Relaxed structures from a DFT study of Zn on Al's site in AlF3 (R-3c)

They can include metastable forms and reference structures, such as a clean host or a free molecule. Learned potentials proposed many of the starting structures, and made any amorphous part.

A periodic cell (Al15F48Zn, charge -1), relaxed in r2SCAN:
64
Lattice="-4.884 -8.4593 0 -9.768 0 0 -4.884 -2.8198 -8.323" pbc="T T T"
F -14.23 -9.874 -7.272
F -16.086 -8.116 -7.271
F -11.189 -8.134 -7.298
F -13.635 -7.388 -7.273
F -8.754 -7.313 -7.259
F -11.723 -5.68 -7.258
F -6.894 -5.625 -7.299
F -8.823 -3.926 -7.259
F -11.214 -3.16 -7.299
F -9.161 -9.774 -7.203
F -13.649 -4.098 -7.201
F -6.49 -3.048 -7.203
Al -14.65 -8.459 -6.245
Al -9.746 -8.454 -6.242
Al -12.212 -4.249 -6.241
Al -7.338 -4.216 -6.242
F -15.665 -9.52 -5.208
F -10.782 -9.545 -5.22
F -13.223 -8.809 -5.209
F -15.062 -7.05 -5.209
F -10.21 -7.043 -5.204
F -8.327 -5.324 -5.204
F -10.758 -4.552 -5.204
F -5.875 -4.567 -5.222
F -12.639 -2.807 -5.22
F -8.334 -8.73 -5.123
F -13.158 -5.333 -5.123
F -7.803 -2.855 -5.121
Al -14.649 -5.64 -4.163
Al -9.766 -5.639 -4.163
Al -12.208 -1.41 -4.163
Al -7.324 -1.41 -4.162
F -11.729 -8.424 -3.203
F -6.374 -5.947 -3.205
F -11.196 -2.547 -3.202
F -6.893 -8.472 -3.106
F -13.657 -6.713 -3.105
F -8.773 -6.727 -3.122
F -11.204 -5.956 -3.122
F -9.32 -4.235 -3.123
F -4.47 -4.23 -3.117
F -6.309 -2.471 -3.116
F -3.867 -1.758 -3.118
F -8.75 -1.734 -3.104
Al -12.194 -7.063 -2.084
Al -7.319 -7.03 -2.084
Al -9.785 -2.826 -2.083
Al -4.881 -2.82 -2.08
F -13.043 -8.231 -1.122
F -10.71 -7.353 -1.065
F -5.882 -7.184 -1.126
F -7.808 -5.601 -1.066
F -10.777 -3.966 -1.066
F -5.896 -3.891 -1.052
F -3.445 -3.162 -1.054
F -10.37 -1.508 -1.12
F -5.302 -1.404 -1.053
F -8.317 -8.119 -1.026
F -12.638 -5.654 -1.026
F -8.342 -3.147 -1.026
Al -12.208 -4.23 -0.001
Al -7.323 -4.23 -0.001
Zn -9.766 0 0
Al -4.882 0 -0.001

A periodic cell (Al15F48Zn, charge +1, atomic moments summing to 1.9 μB), relaxed in r2SCAN:
64
Lattice="-4.884 -8.4593 0 -9.768 0 0 -4.884 -2.8198 -8.323" pbc="T T T"
F -14.238 -9.876 -7.279
F -16.08 -8.106 -7.282
F -11.181 -8.146 -7.313
F -13.627 -7.395 -7.277
F -8.754 -7.366 -7.262
F -11.761 -5.652 -7.265
F -6.886 -5.612 -7.311
F -8.777 -3.903 -7.266
F -11.227 -3.157 -7.31
F -9.171 -9.831 -7.225
F -13.687 -4.058 -7.229
F -6.423 -3.029 -7.208
Al -14.65 -8.459 -6.242
Al -9.785 -8.43 -6.223
Al -7.345 -4.259 -6.224
Al -12.17 -4.23 -6.227
F -15.67 -9.522 -5.203
F -10.782 -9.541 -5.223
F -13.221 -8.809 -5.199
F -8.346 -8.769 -5.18
F -15.065 -7.042 -5.205
F -10.235 -7.036 -5.198
F -8.327 -5.351 -5.204
F -13.191 -5.303 -5.183
F -5.89 -4.569 -5.209
F -10.741 -4.538 -5.2
F -12.633 -2.814 -5.217
F -7.776 -2.846 -5.176
Al -14.65 -5.64 -4.163
Al -9.765 -5.64 -4.163
Al -12.208 -1.41 -4.163
Al -7.324 -1.41 -4.163
F -6.898 -8.465 -3.109
F -11.757 -8.433 -3.15
F -13.642 -6.711 -3.117
F -8.79 -6.741 -3.126
F -6.342 -5.976 -3.143
F -11.204 -5.929 -3.122
F -9.296 -4.243 -3.128
F -4.467 -4.237 -3.121
F -11.186 -2.509 -3.146
F -6.311 -2.471 -3.126
F -3.862 -1.756 -3.123
F -8.75 -1.739 -3.103
Al -12.187 -7.02 -2.102
Al -7.361 -7.049 -2.098
Al -9.746 -2.85 -2.102
Al -4.882 -2.819 -2.084
F -13.109 -8.25 -1.117
F -10.755 -7.375 -1.06
F -5.845 -7.222 -1.096
F -7.771 -5.628 -1.06
F -10.776 -3.914 -1.063
F -10.359 -1.449 -1.1
F -8.304 -8.121 -1.014
F -12.646 -5.668 -1.014
F -5.905 -3.884 -1.048
F -3.451 -3.172 -1.043
F -8.351 -3.134 -1.012
F -5.295 -1.403 -1.046
Al -12.208 -4.23 -0.001
Al -7.324 -4.23 -0.001
Zn -9.766 0 -0.001
Al -4.882 0 -0.001

A periodic cell (Al15F48Zn, atomic moments summing to 1 μB), relaxed in r2SCAN:
64
Lattice="-4.884 -8.4593 0 -9.768 0 0 -4.884 -2.8198 -8.323" pbc="T T T"
F -14.237 -9.875 -7.276
F -16.083 -8.109 -7.276
F -11.184 -8.142 -7.306
F -13.631 -7.394 -7.277
F -8.753 -7.346 -7.261
F -11.749 -5.665 -7.26
F -6.891 -5.616 -7.307
F -8.794 -3.909 -7.261
F -11.223 -3.162 -7.306
F -9.177 -9.813 -7.219
F -13.671 -4.063 -7.22
F -6.444 -3.043 -7.216
Al -14.65 -8.459 -6.244
Al -9.766 -8.441 -6.232
Al -12.191 -4.24 -6.232
Al -7.341 -4.239 -6.231
F -15.668 -9.52 -5.204
F -10.781 -9.542 -5.222
F -13.221 -8.81 -5.205
F -8.341 -8.754 -5.155
F -15.061 -7.046 -5.206
F -10.224 -7.039 -5.202
F -13.176 -5.315 -5.154
F -8.325 -5.339 -5.202
F -5.88 -4.567 -5.22
F -10.747 -4.543 -5.202
F -12.636 -2.811 -5.22
F -7.783 -2.85 -5.153
Al -14.65 -5.64 -4.163
Al -9.765 -5.64 -4.163
Al -12.208 -1.41 -4.163
Al -7.324 -1.41 -4.163
F -11.75 -8.43 -3.172
F -6.356 -5.964 -3.172
F -11.19 -2.524 -3.171
F -6.895 -8.469 -3.105
F -13.651 -6.712 -3.106
F -8.784 -6.736 -3.124
F -11.206 -5.941 -3.123
F -9.307 -4.24 -3.124
F -4.47 -4.233 -3.12
F -6.31 -2.47 -3.121
F -3.864 -1.758 -3.121
F -8.751 -1.737 -3.104
Al -12.191 -7.041 -2.095
Al -7.34 -7.039 -2.094
Al -9.766 -2.839 -2.094
Al -4.882 -2.82 -2.082
F -13.088 -8.236 -1.11
F -10.738 -7.369 -1.063
F -5.861 -7.216 -1.105
F -7.783 -5.615 -1.064
F -10.778 -3.933 -1.064
F -10.355 -1.467 -1.105
F -8.309 -8.117 -1.018
F -12.641 -5.664 -1.019
F -5.901 -3.885 -1.048
F -3.449 -3.169 -1.049
F -8.349 -3.138 -1.018
F -5.295 -1.404 -1.049
Al -12.208 -4.23 -0.001
Al -7.324 -4.23 -0.001
Zn -9.766 0 -0.001
Al -4.882 0 -0.001

A periodic cell (Al15F48Zn, charge -3), relaxed in r2SCAN:
64
Lattice="-4.884 -8.4593 0 -9.768 0 0 -4.884 -2.8198 -8.323" pbc="T T T"
Al -12.202 -7.05 -8.31
Al -7.328 -7.041 -8.31
Al -9.773 -2.826 -8.309
Zn -4.879 -2.821 -8.251
F -14.214 -9.881 -7.254
F -11.195 -8.16 -7.287
F -16.101 -8.128 -7.257
F -13.641 -7.37 -7.259
F -6.867 -5.613 -7.289
F -11.235 -3.145 -7.284
F -9.033 -9.69 -7.18
F -8.774 -7.235 -7.237
F -11.651 -5.704 -7.233
F -13.649 -4.255 -7.179
F -8.88 -3.976 -7.235
F -6.623 -2.975 -7.182
Al -14.652 -8.458 -6.238
Al -9.733 -8.438 -6.229
Al -12.211 -4.268 -6.227
Al -7.355 -4.21 -6.23
F -10.762 -9.563 -5.207
F -15.657 -9.537 -5.199
F -13.213 -8.792 -5.201
F -15.082 -7.047 -5.201
F -10.243 -7.039 -5.181
F -8.318 -5.351 -5.185
F -10.742 -4.528 -5.181
F -5.863 -4.534 -5.212
F -12.674 -2.81 -5.215
F -8.328 -8.681 -5.072
F -13.12 -5.368 -5.068
F -7.846 -2.868 -5.074
Al -4.884 -5.638 -4.152
Al -7.323 -1.409 -4.154
Al -2.443 -1.411 -4.154
Al -9.766 -5.639 -4.142
F -11.698 -8.414 -3.217
F -6.4 -5.92 -3.213
F -11.207 -2.585 -3.217
F -6.865 -8.478 -3.09
F -13.676 -6.739 -3.089
F -8.787 -6.746 -3.104
F -11.215 -5.934 -3.103
F -9.297 -4.238 -3.105
F -4.451 -4.229 -3.102
F -6.321 -2.487 -3.104
F -8.765 -1.713 -3.1
F -3.884 -1.742 -3.111
Al -12.198 -7.066 -2.066
Al -7.314 -7.031 -2.066
Al -9.789 -2.822 -2.069
Al -4.883 -2.819 -2.069
F -12.984 -8.28 -1.134
F -10.69 -7.326 -1.054
F -5.873 -7.112 -1.131
F -7.845 -5.593 -1.055
F -10.763 -3.998 -1.053
F -3.432 -3.135 -1.051
F -10.439 -1.53 -1.14
F -5.334 -1.403 -1.052
F -8.319 -8.145 -1.022
F -12.665 -5.644 -1.017
F -5.882 -3.913 -1.045
F -8.323 -3.127 -1.02

A periodic cell (Al37F114Zn, charge -1), relaxed in r2SCAN:
152
Lattice="0 0 -12.4844 7.326 9.8692 4.1615 12.21 -1.4099 -4.1615" pbc="T T T"
F 12.795 0.101 -15.511
Al 12.232 1.422 -14.552
F 6.328 0.334 -13.512
F 11.192 0.354 -13.508
F 8.755 1.065 -13.52
F 11.775 2.834 -13.514
F 13.647 1.143 -13.435
Al 4.872 0.007 -12.485
Al 9.766 -0.005 -12.481
Al 12.211 4.234 -12.485
F 10.781 -1.065 -11.437
F 3.454 -0.353 -11.444
F 8.335 -0.319 -11.416
F 5.298 1.41 -11.431
F 10.184 1.413 -11.44
F 3.448 3.166 -11.435
F 8.337 3.158 -11.443
F 13.228 3.171 -11.443
F 5.894 3.882 -11.444
F 10.777 3.898 -11.447
F 15.666 3.886 -11.446
F 12.631 5.644 -11.447
F 15.593 7.35 -11.416
F 17.935 8.212 -11.35
Al 4.876 2.823 -10.397
Al 9.772 2.824 -10.403
Al 14.658 2.819 -10.404
Al 12.209 7.058 -10.409
Al 17.073 7.063 -10.391
F 6.897 0.002 -9.36
F 11.794 0 -9.37
F 3.871 1.754 -9.358
F 8.752 1.761 -9.364
F 13.641 1.756 -9.367
F 6.311 2.482 -9.359
F 11.218 2.491 -9.391
F 4.451 4.222 -9.351
F 9.352 4.231 -9.361
F 14.23 4.228 -9.364
F 6.315 5.899 -9.392
F 11.196 5.986 -9.376
F 16.079 5.961 -9.353
F 8.748 6.7 -9.363
F 13.636 6.706 -9.364
F 11.792 8.466 -9.371
F 2.035 -0.001 -9.347
F 16.607 8.428 -9.273
Al 2.438 1.414 -8.32
Al 7.323 1.413 -8.322
Al 12.205 1.409 -8.325
Al 4.896 5.646 -8.324
Al 14.648 5.639 -8.324
Al 9.768 5.653 -8.322
F 10.717 1.112 -7.372
F 3.457 0.343 -7.278
F 8.317 0.335 -7.293
F 13.228 0.352 -7.298
F 1.013 1.066 -7.275
F 5.892 1.069 -7.282
F 2.882 2.81 -7.254
F 7.741 2.823 -7.282
F 12.627 2.819 -7.286
F 5.898 4.576 -7.27
F 10.779 4.555 -7.295
F 15.656 4.564 -7.285
F 8.344 5.299 -7.274
F 13.216 5.297 -7.287
F 10.258 7.008 -7.254
F 5.293 7.054 -7.283
F 15.06 7.05 -7.281
F 13.222 8.805 -7.284
F 8.341 8.607 -7.188
Al 9.769 0.025 -6.255
Al 0 0 -6.242
Al 4.886 -0.005 -6.242
Al 7.332 4.234 -6.236
Al 12.204 4.225 -6.248
Al 9.767 8.434 -6.229
Al 14.65 8.465 -6.242
F 11.196 -0.148 -5.297
F 6.314 -0.345 -5.2
F 4.476 1.409 -5.203
F 14.243 1.406 -5.202
F 9.278 1.451 -5.23
F 6.319 3.163 -5.197
F 11.192 3.16 -5.21
F 3.88 3.895 -5.199
F 8.757 3.904 -5.189
F 13.638 3.884 -5.214
F 6.909 5.64 -5.198
F 11.795 5.636 -5.203
F 16.654 5.649 -5.23
F 13.644 7.39 -5.202
F 18.523 7.394 -5.209
F 6.308 8.107 -5.186
F 11.219 8.124 -5.191
F 16.079 8.116 -5.206
F 8.819 7.348 -5.112
Al 4.887 2.82 -4.16
Al 9.768 2.806 -4.162
Al 14.64 2.813 -4.16
Al 12.213 7.046 -4.162
Al 17.098 7.045 -4.165
Al 7.331 7.05 -4.159
F 2.929 0.032 -3.211
F 7.743 -0.007 -3.113
F 5.9 1.753 -3.121
F 10.788 1.759 -3.121
F 3.457 2.498 -3.131
F 8.339 2.473 -3.108
F 13.221 2.56 -3.092
F 5.306 4.231 -3.12
F 10.184 4.229 -3.123
F 15.085 4.237 -3.134
F 8.318 5.968 -3.093
F 13.225 5.978 -3.125
F 5.894 6.703 -3.117
F 10.784 6.698 -3.12
F 15.665 6.706 -3.126
F 7.742 8.459 -3.114
F 12.639 8.457 -3.124
F 17.5 8.46 -3.137
Al 2.463 1.396 -2.094
Al 7.326 1.402 -2.075
Al 4.878 5.64 -2.081
Al 9.764 5.635 -2.081
Al 14.66 5.636 -2.087
F 1.601 0.248 -1.134
F 3.943 1.109 -1.068
F 14.238 7.049 -1.054
F 11.201 8.778 -1.069
F 6.905 2.815 -1.037
F 3.87 4.573 -1.038
F 8.759 4.562 -1.037
F 13.642 4.577 -1.041
F 6.308 5.288 -1.042
F 11.198 5.301 -1.041
F 16.088 5.293 -1.049
F 9.352 7.046 -1.044
F 16.081 8.812 -1.04
F 8.755 9.524 -1.047
Zn 0 0 0
Al 7.324 4.226 0.001
Al 9.77 8.464 -0.003
Al 14.664 8.452 0.001
F 7.761 5.625 1.03
F 5.889 7.316 0.951
F 10.781 7.394 1.036
F 8.343 8.105 1.024
F 13.208 8.125 1.028
Al 7.304 7.037 2.068
F 6.74 8.358 3.027

A periodic cell (Al15F48Zn, charge -1), relaxed in HSE06:
64
Lattice="-4.884 -8.4593 0 -9.768 0 0 -4.884 -2.8198 -8.323" pbc="T T T"
F -14.246 -9.875 -7.272
F -16.078 -8.103 -7.272
F -11.182 -8.124 -7.302
F -13.628 -7.403 -7.274
F -8.746 -7.324 -7.259
F -11.735 -5.683 -7.257
F -6.907 -5.624 -7.302
F -8.819 -3.914 -7.257
F -11.21 -3.173 -7.303
F -9.185 -9.765 -7.193
F -13.63 -4.081 -7.193
F -6.486 -3.072 -7.194
Al -14.65 -8.459 -6.245
Al -9.747 -8.45 -6.238
Al -12.209 -4.251 -6.239
Al -7.341 -4.218 -6.239
F -15.672 -9.507 -5.208
F -10.79 -9.533 -5.22
F -13.231 -8.822 -5.21
F -15.044 -7.049 -5.21
F -10.201 -7.041 -5.202
F -8.333 -5.315 -5.202
F -10.762 -4.562 -5.203
F -5.881 -4.58 -5.222
F -12.624 -2.805 -5.222
F -8.343 -8.744 -5.12
F -13.164 -5.319 -5.117
F -7.789 -2.855 -5.119
Al -14.65 -5.64 -4.163
Al -9.766 -5.64 -4.163
Al -12.207 -1.41 -4.163
Al -7.324 -1.41 -4.162
F -11.742 -8.424 -3.206
F -6.368 -5.959 -3.207
F -11.189 -2.536 -3.206
F -6.907 -8.474 -3.103
F -13.651 -6.698 -3.103
F -8.77 -6.717 -3.122
F -11.198 -5.964 -3.123
F -9.332 -4.238 -3.123
F -4.488 -4.23 -3.116
F -6.301 -2.457 -3.116
F -3.859 -1.774 -3.118
F -8.742 -1.746 -3.104
Al -12.191 -7.062 -2.087
Al -7.322 -7.029 -2.087
Al -9.785 -2.829 -2.086
Al -4.882 -2.82 -2.08
F -13.047 -8.206 -1.131
F -10.713 -7.365 -1.068
F -5.901 -7.199 -1.134
F -7.795 -5.597 -1.068
F -10.786 -3.957 -1.067
F -5.903 -3.877 -1.052
F -3.453 -3.177 -1.054
F -10.347 -1.515 -1.131
F -5.285 -1.404 -1.054
F -8.322 -8.106 -1.022
F -12.624 -5.655 -1.024
F -8.349 -3.156 -1.024
Al -12.208 -4.23 -0.001
Al -7.324 -4.229 -0.001
Zn -9.766 0 -0.001
Al -4.882 0 -0.001

A periodic cell (Al15F48Zn, net moment 1 μB), relaxed in HSE06:
64
Lattice="-4.884 -8.4593 0 -9.768 0 0 -4.884 -2.8198 -8.323" pbc="T T T"
F -14.255 -9.87 -7.282
F -16.073 -8.095 -7.281
F -11.18 -8.148 -7.312
F -13.623 -7.406 -7.277
F -8.747 -7.388 -7.273
F -6.913 -5.624 -7.299
F -8.745 -3.878 -7.274
F -11.187 -3.197 -7.288
F -6.396 -3.07 -7.251
F -9.223 -9.848 -7.244
F -11.736 -5.693 -7.247
F -13.617 -4.048 -7.198
Al -14.648 -8.457 -6.243
Al -9.778 -8.437 -6.233
Al -12.195 -4.267 -6.225
Al -7.331 -4.248 -6.223
F -15.67 -9.508 -5.204
F -10.785 -9.522 -5.216
F -13.225 -8.824 -5.205
F -8.353 -8.802 -5.196
F -15.045 -7.048 -5.206
F -10.201 -7.039 -5.205
F -8.331 -5.317 -5.201
F -10.749 -4.564 -5.196
F -5.869 -4.572 -5.238
F -12.596 -2.828 -5.195
F -7.74 -2.839 -5.179
F -13.164 -5.329 -5.122
Al -14.648 -5.639 -4.163
Al -9.765 -5.639 -4.163
Al -12.207 -1.41 -4.163
Al -7.323 -1.41 -4.163
F -6.366 -5.951 -3.206
F -6.933 -8.451 -3.133
F -11.791 -8.441 -3.147
F -13.661 -6.708 -3.089
F -8.78 -6.716 -3.131
F -11.199 -5.963 -3.126
F -9.328 -4.24 -3.122
F -4.484 -4.231 -3.12
F -11.177 -2.477 -3.131
F -6.305 -2.455 -3.121
F -8.744 -1.757 -3.11
F -3.86 -1.771 -3.123
Al -12.199 -7.031 -2.103
Al -7.335 -7.012 -2.102
Al -9.751 -2.843 -2.094
Al -4.881 -2.822 -2.083
F -13.133 -8.209 -1.076
F -10.784 -7.402 -1.053
F -5.911 -7.232 -1.13
F -7.793 -5.587 -1.08
F -10.782 -3.891 -1.053
F -10.307 -1.432 -1.082
F -8.342 -8.083 -1.039
F -12.616 -5.656 -1.027
F -5.906 -3.873 -1.05
F -3.456 -3.184 -1.046
F -8.349 -3.132 -1.014
F -5.274 -1.409 -1.045
Al -12.207 -4.23 -0.002
Al -7.323 -4.23 -0.002
Zn -9.764 0 -0.002
Al -4.88 0 -0.002

A periodic cell (Al15F48Zn, charge +1, net moment 2 μB), relaxed in HSE06:
64
Lattice="-4.884 -8.4593 0 -9.768 0 0 -4.884 -2.8198 -8.323" pbc="T T T"
F -14.265 -9.878 -7.279
F -16.07 -8.083 -7.28
F -11.159 -8.137 -7.317
F -13.613 -7.418 -7.279
F -8.746 -7.387 -7.259
F -11.789 -5.649 -7.26
F -6.904 -5.598 -7.316
F -8.761 -3.883 -7.261
F -11.231 -3.183 -7.316
F -9.17 -9.863 -7.239
F -13.716 -4.039 -7.245
F -6.395 -3.012 -7.228
Al -14.65 -8.459 -6.24
Al -9.783 -8.413 -6.213
Al -7.355 -4.268 -6.212
Al -12.159 -4.237 -6.213
F -15.681 -9.505 -5.2
F -10.787 -9.521 -5.227
F -13.228 -8.828 -5.198
F -8.358 -8.788 -5.184
F -15.041 -7.042 -5.201
F -10.232 -7.027 -5.199
F -13.198 -5.282 -5.187
F -8.332 -5.35 -5.2
F -5.898 -4.583 -5.222
F -10.735 -4.543 -5.199
F -12.616 -2.815 -5.226
F -7.745 -2.845 -5.186
Al -14.65 -5.64 -4.163
Al -9.766 -5.64 -4.163
Al -12.208 -1.41 -4.163
Al -7.324 -1.41 -4.163
F -6.916 -8.464 -3.099
F -11.786 -8.434 -3.14
F -13.634 -6.696 -3.103
F -8.797 -6.736 -3.126
F -6.334 -5.997 -3.139
F -11.2 -5.929 -3.125
F -9.3 -4.252 -3.127
F -4.49 -4.237 -3.124
F -11.173 -2.491 -3.141
F -6.303 -2.451 -3.127
F -8.745 -1.759 -3.098
F -3.851 -1.774 -3.126
Al -12.177 -7.011 -2.113
Al -7.372 -7.042 -2.113
Al -9.748 -2.866 -2.113
Al -4.882 -2.82 -2.085
F -13.137 -8.267 -1.097
F -10.771 -7.396 -1.064
F -5.816 -7.24 -1.08
F -7.743 -5.63 -1.066
F -10.786 -3.893 -1.067
F -10.361 -1.416 -1.086
F -8.301 -8.096 -1.009
F -12.627 -5.681 -1.009
F -5.918 -3.862 -1.046
F -3.461 -3.196 -1.045
F -8.372 -3.142 -1.008
F -5.266 -1.401 -1.047
Al -12.208 -4.23 -0.001
Al -7.324 -4.23 -0.001
Zn -9.766 0 -0.001
Al -4.882 0 -0.001

A periodic cell (Al15F48Zn, net moment 1 μB), relaxed in HSE06:
64
Lattice="-4.884 -8.4593 0 -9.768 0 0 -4.884 -2.8198 -8.323" pbc="T T T"
F -14.253 -9.876 -7.276
F -16.075 -8.096 -7.277
F -11.173 -8.134 -7.31
F -13.623 -7.408 -7.278
F -8.747 -7.363 -7.264
F -11.768 -5.664 -7.262
F -6.903 -5.611 -7.31
F -8.783 -3.895 -7.263
F -11.222 -3.176 -7.31
F -9.211 -9.824 -7.228
F -13.664 -4.027 -7.229
F -6.418 -3.067 -7.225
Al -14.65 -8.459 -6.243
Al -9.764 -8.438 -6.228
Al -12.191 -4.242 -6.228
Al -7.343 -4.239 -6.227
F -15.675 -9.507 -5.204
F -10.788 -9.533 -5.227
F -13.228 -8.823 -5.205
F -8.349 -8.772 -5.157
F -15.044 -7.046 -5.206
F -10.212 -7.038 -5.202
F -13.185 -5.3 -5.155
F -8.331 -5.327 -5.202
F -10.753 -4.554 -5.203
F -5.884 -4.578 -5.225
F -12.624 -2.807 -5.226
F -7.763 -2.847 -5.156
Al -14.65 -5.639 -4.163
Al -9.766 -5.64 -4.163
Al -12.207 -1.41 -4.163
Al -7.324 -1.41 -4.163
F -11.769 -8.433 -3.169
F -6.346 -5.979 -3.17
F -11.182 -2.508 -3.168
F -6.907 -8.472 -3.098
F -13.649 -6.701 -3.099
F -8.779 -6.726 -3.123
F -11.2 -5.952 -3.124
F -9.319 -4.241 -3.123
F -4.487 -4.234 -3.119
F -6.303 -2.456 -3.12
F -3.857 -1.772 -3.121
F -8.743 -1.746 -3.098
Al -12.188 -7.04 -2.098
Al -7.342 -7.036 -2.098
Al -9.767 -2.841 -2.097
Al -4.882 -2.82 -2.083
F -13.111 -8.212 -1.099
F -10.748 -7.386 -1.062
F -5.869 -7.248 -1.097
F -7.765 -5.615 -1.064
F -10.786 -3.916 -1.062
F -10.321 -1.456 -1.097
F -8.31 -8.103 -1.015
F -12.628 -5.668 -1.016
F -5.909 -3.871 -1.047
F -3.456 -3.184 -1.048
F -8.358 -3.145 -1.016
F -5.278 -1.403 -1.049
Al -12.208 -4.23 -0.001
Al -7.324 -4.229 -0.001
Zn -9.768 0 -0.003
Al -4.881 0 -0.001

A periodic cell (Al15F48Zn, charge -3), relaxed in HSE06:
64
Lattice="-4.884 -8.4593 0 -9.768 0 0 -4.884 -2.8198 -8.323" pbc="T T T"
Al -12.203 -7.051 -8.31
Al -7.327 -7.042 -8.31
Al -9.773 -2.824 -8.31
Zn -4.881 -2.821 -8.264
F -14.224 -9.88 -7.254
F -11.19 -8.151 -7.287
F -16.097 -8.121 -7.255
F -13.635 -7.381 -7.257
F -6.881 -5.613 -7.289
F -11.233 -3.156 -7.292
F -9.056 -9.698 -7.171
F -8.765 -7.246 -7.235
F -11.663 -5.706 -7.234
F -13.643 -4.232 -7.172
F -8.875 -3.964 -7.235
F -6.609 -2.989 -7.175
Al -14.652 -8.459 -6.237
Al -9.733 -8.439 -6.227
Al -12.212 -4.268 -6.227
Al -7.355 -4.208 -6.229
F -10.773 -9.555 -5.211
F -15.662 -9.525 -5.197
F -13.22 -8.805 -5.201
F -15.066 -7.048 -5.2
F -10.232 -7.037 -5.182
F -8.323 -5.338 -5.181
F -10.747 -4.538 -5.182
F -5.869 -4.548 -5.212
F -12.659 -2.807 -5.215
F -8.332 -8.689 -5.067
F -13.125 -5.356 -5.064
F -7.838 -2.868 -5.069
Al -4.884 -5.638 -4.151
Al -7.323 -1.409 -4.152
Al -2.442 -1.411 -4.153
Al -9.767 -5.639 -4.143
F -11.705 -8.414 -3.222
F -6.399 -5.93 -3.223
F -11.202 -2.579 -3.223
F -6.88 -8.479 -3.088
F -13.669 -6.725 -3.088
F -8.783 -6.736 -3.104
F -11.209 -5.945 -3.105
F -9.307 -4.239 -3.104
F -4.467 -4.229 -3.101
F -6.314 -2.475 -3.102
F -3.875 -1.753 -3.106
F -8.753 -1.723 -3.092
Al -12.195 -7.07 -2.067
Al -7.314 -7.027 -2.067
Al -9.793 -2.823 -2.069
Al -4.883 -2.819 -2.067
F -12.987 -8.269 -1.14
F -10.687 -7.332 -1.058
F -5.881 -7.121 -1.138
F -7.84 -5.588 -1.058
F -10.771 -3.996 -1.057
F -3.436 -3.145 -1.051
F -10.427 -1.532 -1.146
F -5.321 -1.402 -1.052
F -8.319 -8.13 -1.014
F -12.65 -5.647 -1.016
F -5.89 -3.903 -1.048
F -8.331 -3.137 -1.018

A periodic cell (Al15F48Zn, net moment 1 μB), relaxed in DD-RSH-CAM:
64
Lattice="-4.884 -8.4593 0 -9.768 0 0 -4.884 -2.8198 -8.323" pbc="T T T"
F -14.389 -9.873 -7.281
F -16.008 -7.979 -7.279
F -11.11 -8.028 -7.315
F -13.558 -7.524 -7.279
F -8.675 -7.463 -7.251
F -7.019 -5.607 -7.318
F -8.686 -3.766 -7.27
F -11.133 -3.301 -7.298
F -6.276 -3.203 -7.283
F -9.38 -9.834 -7.236
F -11.877 -5.685 -7.24
F -13.566 -3.908 -7.21
Al -14.65 -8.458 -6.243
Al -9.762 -8.438 -6.231
Al -12.189 -4.254 -6.22
Al -7.33 -4.245 -6.231
F -15.741 -9.389 -5.205
F -10.854 -9.408 -5.216
F -13.296 -8.94 -5.204
F -8.415 -8.884 -5.159
F -14.909 -7.045 -5.207
F -10.088 -7.037 -5.203
F -8.386 -5.216 -5.202
F -10.809 -4.659 -5.194
F -5.927 -4.681 -5.247
F -12.486 -2.811 -5.217
F -7.603 -2.84 -5.184
F -13.23 -5.206 -5.127
Al -14.65 -5.64 -4.163
Al -9.766 -5.64 -4.163
Al -12.208 -1.41 -4.163
Al -7.324 -1.41 -4.163
F -6.302 -6.073 -3.199
F -11.117 -2.395 -3.166
F -7.045 -8.468 -3.108
F -11.928 -8.439 -3.141
F -13.604 -6.598 -3.078
F -8.722 -6.62 -3.131
F -11.146 -6.063 -3.123
F -9.443 -4.242 -3.123
F -4.623 -4.234 -3.118
F -6.236 -2.339 -3.122
F -8.678 -1.871 -3.109
F -3.791 -1.891 -3.121
Al -12.201 -7.034 -2.094
Al -7.342 -7.025 -2.105
Al -9.77 -2.841 -2.094
Al -4.882 -2.821 -2.082
F -10.846 -7.513 -1.056
F -5.965 -7.372 -1.116
F -7.655 -5.594 -1.085
F -10.857 -3.816 -1.075
F -10.152 -1.445 -1.089
F -13.255 -8.076 -1.043
F -8.399 -7.978 -1.028
F -12.512 -5.672 -1.007
F -5.973 -3.755 -1.047
F -8.422 -3.252 -1.01
F -3.524 -3.3 -1.046
F -5.143 -1.407 -1.045
Al -12.208 -4.23 -0.001
Al -7.324 -4.23 -0.001
Zn -9.766 0 -0.001
Al -4.882 0 -0.001

A periodic cell (Al15F48Zn, charge -1), relaxed in DD-RSH-CAM:
64
Lattice="-4.884 -8.4593 0 -9.768 0 0 -4.884 -2.8198 -8.323" pbc="T T T"
F -14.376 -9.872 -7.275
F -16.011 -7.992 -7.275
F -11.12 -8.023 -7.308
F -13.565 -7.517 -7.277
F -7.026 -5.62 -7.308
F -11.154 -3.277 -7.31
F -9.312 -9.771 -7.175
F -8.68 -7.421 -7.248
F -11.852 -5.691 -7.245
F -13.571 -3.968 -7.174
F -8.768 -3.808 -7.246
F -6.417 -3.18 -7.177
Al -14.65 -8.459 -6.244
Al -9.751 -8.44 -6.229
Al -12.199 -4.253 -6.23
Al -7.348 -4.226 -6.23
F -15.738 -9.392 -5.208
F -10.855 -9.426 -5.222
F -13.297 -8.937 -5.21
F -14.911 -7.049 -5.21
F -10.092 -7.037 -5.197
F -8.391 -5.223 -5.196
F -10.813 -4.658 -5.198
F -5.94 -4.689 -5.224
F -12.499 -2.801 -5.224
F -8.405 -8.849 -5.116
F -13.224 -5.212 -5.112
F -7.665 -2.857 -5.115
Al -14.65 -5.64 -4.163
Al -9.766 -5.64 -4.163
Al -12.207 -1.41 -4.163
Al -7.324 -1.41 -4.162
F -11.865 -8.422 -3.21
F -6.308 -6.067 -3.212
F -11.127 -2.431 -3.21
F -7.033 -8.478 -3.101
F -13.591 -6.588 -3.101
F -8.72 -6.621 -3.127
F -11.14 -6.056 -3.129
F -9.441 -4.242 -3.128
F -4.62 -4.23 -3.115
F -6.235 -2.343 -3.115
F -8.676 -1.853 -3.103
F -3.794 -1.888 -3.118
Al -12.184 -7.054 -2.096
Al -7.332 -7.027 -2.096
Al -9.781 -2.839 -2.095
Al -4.882 -2.82 -2.081
F -5.96 -7.312 -1.152
F -13.115 -8.098 -1.148
F -10.763 -7.471 -1.08
F -7.678 -5.588 -1.08
F -10.852 -3.86 -1.079
F -3.52 -3.288 -1.052
F -10.22 -1.509 -1.149
F -5.155 -1.406 -1.051
F -8.378 -8.002 -1.015
F -12.506 -5.658 -1.018
F -5.966 -3.763 -1.048
F -8.412 -3.257 -1.018
Al -12.208 -4.23 -0.001
Al -7.324 -4.229 -0.001
Zn -9.766 0 -0.001
Al -4.882 0 -0.001
